Pt3PdBi8 (R-3)

The starting structure is that of PtBi2 (Pa-3), with 1/4 of the Pt replaced by Pd in one ordered arrangement.

Method
PBE: plane-wave DFT (GPAW), gave the structure
PET-OMat-S: machine-learned potential, relaxed for itself

Computing times, on virtual CPUs of a shared server
Method | k-points | One run
PBE (GPAW) | 5×5×5 | 1.9 min on 8 CPUs
PET-OMat-S | n/a | under 1 s on 1 CPU
One run is the wall time to compute the 12-atom cell from scratch, at fixed geometry with those k-points, plus any analysis of its bands, orbitals and charges, which differs between methods.

The density of states is a broadened average over interpolated bands, and can be 20% or more from the value at the Fermi level itself.

Structure
data_Pt3PdBi8
_symmetry_space_group_name_H-M 'R-3'
_symmetry_Int_Tables_number 148
_cell_length_a 9.675
_cell_length_b 9.675
_cell_length_c 11.75
_cell_angle_alpha 90
_cell_angle_beta 90
_cell_angle_gamma 120
loop_
_atom_site_label
_atom_site_fract_x
_atom_site_fract_y
_atom_site_fract_z
Pd1 0 0 0
Pt1 0 0.5 0
Bi1 0 0 0.3695
Bi2 0.2476 0.254 0.1224

Properties
Property | PBE | PET-OMat-S
Formation energy (eV/atom) | −0.231 | −0.188
Volume per atom (Å³) | 26.46 | 26.60
Bulk modulus (GPa) | n/a | 68
Density of states within 0.4 eV of E_F (states/eV per atom) | 0.43 | n/a

It has no band gap in PBE.

Stability
At 0 K, PET-OMat-S finds no imaginary vibration at the zone centre.